Relaxed structures from a DFT study of Ca on W's site in WO3 (P21/c)

They can include metastable forms and reference structures, such as a clean host or a free molecule. Learned potentials proposed many of the starting structures, and made any amorphous part.

A periodic cell (CaO48W15, charge -3, net moment 1 μB), relaxed in HSE06:
64
Lattice="0 -10.3897 0 10.5708 0 0.0118 5.0934 -5.1948 7.7434" pbc="T T T"
O 6.613 -3.539 0.02
O 9.285 -1.645 0.017
O 2.459 -10.922 1.502
O 10.102 -10.173 1.573
O 7.727 -5.345 1.6
W 6.495 -9.263 1.678
O 2.304 -5.526 1.75
O 5.088 -5.028 1.671
W 1.194 -3.964 1.688
O 7.622 -10.65 1.761
O 5.009 -10.258 1.762
Ca 1.419 -9.02 1.756
O 10.267 -4.936 1.769
W 6.669 -3.816 1.812
O 7.95 -8.002 2.12
O 5.423 -7.595 2.146
O 5.44 -2.421 2.138
O 10.83 -2.368 2.149
W 3.778 -11.823 2.187
W 9.351 -11.611 2.182
W 9.094 -6.568 2.229
W 3.927 -6.324 2.226
O 2.835 -3.027 2.199
O 8.139 -2.751 2.157
O 3.339 -8.047 2.329
O 10.63 -7.378 2.295
O 6.482 -9.382 3.822
O 6.556 -4.215 3.759
O 3.699 -11.382 3.893
O 9.326 -11.287 3.904
O 8.946 -6.187 3.933
O 3.898 -5.985 3.94
O 11.767 -4.205 3.863
O 11.829 -9.529 4.041
O 7.691 -12.755 5.314
O 4.884 -13.146 5.358
W 6.431 -9.04 5.531
O 10.205 -7.99 5.522
W 6.451 -14.064 5.61
O 10.23 -13.183 5.618
O 12.872 -12.846 5.636
O 4.935 -7.979 5.554
O 7.581 -7.657 5.619
O 12.919 -7.612 5.586
W 11.724 -3.854 5.575
W 11.727 -8.977 5.665
O 5.313 -10.584 5.97
O 7.907 -10.236 5.975
O 5.315 -5.357 6.029
O 10.6 -5.405 5.972
O 7.936 -5.061 6.044
W 9.123 -11.612 6.053
W 14.384 -11.63 6.059
W 9.086 -6.422 6.053
W 14.439 -6.398 6.075
O 13.195 -5.05 6.072
O 10.584 -10.566 6.168
O 13.225 -10.263 6.156
O 6.471 -13.767 7.34
O 11.631 -14.099 7.701
O 14.426 -12.058 7.749
O 8.951 -11.984 7.739
O 6.381 -8.878 7.707
O 9.149 -6.891 7.727

A periodic cell (CaO48W15, charge -2), relaxed in DD-RSH-CAM:
64
Lattice="0 -10.3897 0 10.5708 0 0.0118 5.0934 -5.1948 7.7434" pbc="T T T"
O 4.113 -1.62 0.004
O 9.253 -6.639 0.07
Ca 1.208 -9.041 1.542
O 10.061 -10.328 1.568
O 5.099 -4.949 1.614
W 6.545 -3.839 1.578
O 2.611 -10.738 1.673
W 6.545 -9.228 1.708
O 7.723 -5.246 1.688
W 1.27 -4.027 1.694
O 2.452 -5.37 1.787
O 10.329 -4.953 1.846
O 7.648 -10.589 1.882
O 5.063 -10.201 1.884
O 8.014 -7.943 2.112
O 5.538 -7.553 2.076
O 8.038 -2.737 2.091
O 5.477 -2.387 2.08
O 10.792 -2.432 2.133
W 9.317 -11.754 2.208
O 2.961 -7.872 2.164
W 4.042 -6.546 2.206
O 2.82 -2.879 2.169
W 3.844 -11.791 2.257
O 10.584 -7.375 2.335
W 9.095 -6.518 2.29
O 6.453 -4.197 3.814
O 9.304 -11.441 3.937
O 11.772 -9.49 3.897
O 6.528 -9.269 3.883
O 4.044 -6.171 3.919
O 11.829 -4.12 3.909
O 3.881 -11.587 4.023
O 8.908 -6.158 4.005
O 7.771 -12.932 5.443
W 11.789 -8.984 5.507
O 10.235 -7.965 5.502
O 12.954 -7.649 5.451
W 6.689 -3.934 5.498
W 6.466 -9.028 5.586
O 4.971 -8.005 5.619
W 11.796 -3.836 5.609
O 10.339 -13.148 5.674
O 13.001 -12.879 5.724
O 7.637 -7.672 5.738
O 7.901 -10.322 5.935
O 10.567 -5.367 5.95
O 5.046 -13.256 5.953
W 9.194 -11.588 6.029
O 5.306 -10.575 5.977
O 13.203 -10.215 6.049
W 14.472 -6.422 6.032
O 5.348 -5.383 6.048
O 13.201 -5.116 5.982
W 14.37 -11.548 6.116
O 10.603 -10.511 6.072
W 9.207 -6.52 6.06
O 7.908 -5.086 6.168
O 5.857 -13.476 7.105
O 11.71 -8.708 7.609
O 11.691 -14.182 7.715
O 9.058 -11.936 7.716
O 6.404 -8.939 7.715
O 14.32 -6.854 7.687

A periodic cell (CaO48W15, charge -3, net moment 1 μB), relaxed in DD-RSH-CAM:
64
Lattice="0 -10.3897 0 10.5708 0 0.0118 5.0934 -5.1948 7.7434" pbc="T T T"
O 4.137 -1.611 0.018
O 9.251 -6.64 0.093
Ca 1.206 -9.017 1.541
O 10.061 -10.301 1.581
O 5.089 -4.937 1.63
W 6.542 -3.825 1.593
O 2.596 -10.73 1.655
W 6.544 -9.22 1.709
O 7.712 -5.247 1.688
W 1.268 -4.023 1.695
O 2.444 -5.374 1.783
O 7.642 -10.592 1.86
O 5.055 -10.19 1.88
O 10.318 -4.941 1.854
O 2.973 -7.874 2.14
O 8.02 -7.948 2.109
O 5.548 -7.543 2.085
O 2.82 -2.874 2.14
O 8.044 -2.735 2.082
O 5.474 -2.377 2.107
O 10.795 -2.419 2.128
W 3.836 -11.775 2.246
W 9.317 -11.741 2.196
W 4.046 -6.538 2.199
W 9.09 -6.509 2.292
O 10.585 -7.358 2.354
O 6.474 -4.183 3.81
O 9.28 -11.441 3.919
O 11.797 -9.467 3.875
O 6.529 -9.285 3.868
O 4.027 -6.171 3.907
O 11.838 -4.124 3.885
O 3.848 -11.572 4.002
O 8.88 -6.15 3.998
O 7.806 -12.972 5.487
W 11.766 -9.026 5.505
O 10.316 -7.881 5.486
O 13.006 -7.672 5.498
W 6.652 -3.984 5.513
W 6.466 -9.136 5.582
O 5.055 -7.942 5.632
W 11.77 -3.954 5.601
O 10.411 -13.078 5.669
O 13.027 -12.897 5.739
O 7.693 -7.736 5.755
O 5.247 -10.548 5.937
O 7.878 -10.355 5.933
O 10.544 -5.324 5.914
O 5.104 -13.188 5.973
W 9.19 -11.668 6.022
O 10.55 -10.45 6.029
W 14.459 -6.492 6.028
O 5.337 -5.346 6.009
O 13.217 -5.109 5.979
W 14.293 -11.606 6.129
O 13.174 -10.225 6.078
W 9.136 -6.571 6.067
O 7.902 -5.099 6.188
O 5.892 -13.443 7.13
O 11.691 -8.697 7.632
O 11.683 -14.175 7.722
O 9.088 -11.928 7.728
O 6.394 -8.953 7.718
O 14.339 -6.84 7.706

A periodic cell (CaO48W15, charge -4), relaxed in DD-RSH-CAM:
64
Lattice="0 -10.3897 0 10.5708 0 0.0118 5.0934 -5.1948 7.7434" pbc="T T T"
O 3.88 -6.782 0.004
O 2.544 -10.816 1.516
O 9.998 -10.287 1.576
W 6.524 -9.218 1.694
Ca 1.224 -9.115 1.742
O 7.751 -5.285 1.674
O 5.072 -4.972 1.672
W 1.274 -4.013 1.689
O 5.022 -10.169 1.815
O 2.426 -5.404 1.795
O 10.327 -4.942 1.783
W 6.53 -3.884 1.778
O 7.601 -10.6 1.896
O 8.037 -7.977 2.086
O 5.538 -7.541 2.063
O 8.054 -2.716 2.122
O 5.432 -2.368 2.101
O 10.795 -2.415 2.12
W 3.807 -11.764 2.202
W 9.308 -11.74 2.223
W 4.004 -6.567 2.224
W 9.12 -6.541 2.236
O 2.81 -2.902 2.2
O 2.993 -7.941 2.279
O 10.643 -7.343 2.276
O 6.51 -4.155 3.777
O 3.729 -11.368 3.909
O 9.333 -11.402 3.942
O 6.486 -9.273 3.859
O 4.01 -6.177 3.928
O 8.974 -6.214 3.944
O 11.771 -4.133 3.879
O 11.758 -9.53 4.055
O 4.917 -13.102 5.402
O 7.731 -12.82 5.38
W 6.453 -14.09 5.62
W 6.465 -9.024 5.568
O 4.991 -7.971 5.641
O 10.254 -7.946 5.571
O 12.961 -7.678 5.561
W 11.755 -3.84 5.585
O 10.286 -13.16 5.687
O 12.927 -12.877 5.672
W 11.734 -8.991 5.671
O 7.648 -7.693 5.675
O 7.885 -10.298 5.947
O 10.577 -5.356 5.949
O 5.298 -10.547 5.96
W 9.109 -6.403 6.05
O 5.27 -5.336 6.019
O 7.899 -5.102 6.003
O 13.171 -5.106 5.971
W 9.128 -11.629 6.059
W 14.411 -11.614 6.057
O 13.193 -10.299 6.117
W 14.437 -6.421 6.051
O 10.542 -10.541 6.157
O 6.451 -13.825 7.343
O 11.701 -14.163 7.706
O 14.44 -11.983 7.745
O 6.44 -8.914 7.715
O 11.703 -8.776 7.745
O 9.172 -6.806 7.724
O 14.318 -6.83 7.718

A periodic cell (CaO48W15, charge -3, net moment 1 μB), relaxed in DD-RSH-CAM:
64
Lattice="0 -10.3897 0 10.5708 0 0.0118 5.0934 -5.1948 7.7434" pbc="T T T"
O 6.598 -3.592 0.033
O 9.286 -1.59 0.01
O 2.503 -10.878 1.523
O 10.118 -10.203 1.629
O 7.753 -5.32 1.633
W 6.526 -9.284 1.683
O 5.113 -5.062 1.709
W 1.179 -3.954 1.684
O 7.648 -10.645 1.806
O 5.044 -10.249 1.825
Ca 1.42 -9.008 1.767
O 2.308 -5.484 1.784
O 10.285 -4.946 1.812
W 6.646 -3.828 1.815
O 7.933 -7.981 2.067
O 5.474 -7.575 2.115
O 2.811 -2.992 2.149
O 8.104 -2.736 2.118
O 5.419 -2.434 2.107
O 10.811 -2.385 2.113
W 3.779 -11.82 2.189
W 9.346 -11.63 2.188
O 3.339 -8.005 2.228
O 10.597 -7.39 2.242
W 9.085 -6.564 2.225
W 3.886 -6.329 2.226
O 6.496 -9.319 3.829
O 6.55 -4.174 3.763
O 3.687 -11.431 3.889
O 9.324 -11.357 3.903
O 8.941 -6.25 3.927
O 3.879 -6.056 3.939
O 11.765 -4.138 3.87
O 11.813 -9.475 4.048
O 7.731 -12.804 5.348
O 4.932 -13.105 5.395
W 6.436 -9.038 5.533
W 6.46 -14.073 5.618
O 10.245 -7.951 5.565
O 4.978 -7.943 5.589
O 12.955 -7.664 5.636
W 11.729 -3.854 5.577
O 10.277 -13.147 5.675
O 12.917 -12.897 5.684
W 11.729 -8.982 5.676
O 7.622 -7.704 5.673
O 5.268 -10.542 5.925
O 7.864 -10.283 5.937
O 10.555 -5.364 5.923
W 9.085 -6.419 6.048
O 5.264 -5.321 5.996
O 7.895 -5.11 5.996
O 13.151 -5.1 6.027
W 9.118 -11.612 6.051
W 14.381 -11.627 6.054
O 10.539 -10.53 6.129
O 13.18 -10.309 6.122
W 14.435 -6.399 6.069
O 6.49 -13.826 7.338
O 11.639 -14.18 7.713
O 14.437 -12 7.737
O 8.95 -11.925 7.731
O 6.366 -8.925 7.711
O 9.166 -6.819 7.723

A periodic cell (CaO48W15, charge -2), relaxed in r2SCAN:
64
Lattice="0 -10.3897 0 10.5708 0 0.0118 5.0934 -5.1948 7.7434" pbc="T T T"
O 4.091 -1.736 0.017
O 9.208 -6.734 0.089
O 10.01 -10.287 1.489
Ca 1.211 -9.036 1.536
O 2.511 -10.834 1.585
O 7.659 -5.315 1.616
O 5.03 -4.898 1.562
W 6.534 -3.833 1.58
W 6.542 -9.224 1.702
O 2.39 -5.445 1.685
W 1.267 -4.019 1.687
O 7.582 -10.673 1.772
O 4.984 -10.132 1.806
O 10.262 -4.895 1.763
O 5.596 -7.488 2.142
W 3.832 -11.784 2.248
W 9.319 -11.747 2.209
O 8.085 -8.025 2.205
W 4.036 -6.544 2.217
O 8.1 -2.816 2.17
O 10.854 -2.376 2.207
O 5.528 -2.336 2.163
O 3.006 -7.95 2.28
W 9.104 -6.514 2.288
O 2.883 -2.953 2.255
O 10.664 -7.307 2.389
O 6.468 -4.298 3.814
O 9.29 -11.313 3.941
O 11.812 -9.586 3.897
O 6.54 -9.399 3.865
O 4.018 -6.056 3.931
O 11.84 -4.253 3.885
O 3.86 -11.453 4.021
O 8.918 -6.058 4.008
O 7.724 -12.857 5.354
O 10.167 -8.028 5.432
O 12.895 -7.569 5.395
W 11.791 -8.981 5.51
O 4.906 -8.059 5.52
W 6.704 -3.932 5.504
O 10.272 -13.212 5.581
O 12.93 -12.799 5.624
W 6.459 -9.033 5.58
O 7.563 -7.583 5.645
W 11.795 -3.845 5.595
O 4.949 -13.33 5.905
W 9.205 -11.594 6.036
O 7.972 -10.239 6.026
W 14.487 -6.428 6.045
O 10.646 -5.443 6.023
W 14.371 -11.545 6.124
O 5.376 -10.632 6.065
O 10.685 -10.575 6.142
O 13.284 -10.111 6.134
W 9.207 -6.535 6.061
O 5.435 -5.456 6.124
O 13.275 -5.038 6.077
O 8.003 -4.989 6.251
O 5.857 -13.41 7.101
O 11.694 -8.599 7.604
O 11.691 -14.058 7.7
O 9.051 -12.05 7.731
O 6.412 -8.813 7.699
O 14.33 -6.964 7.702
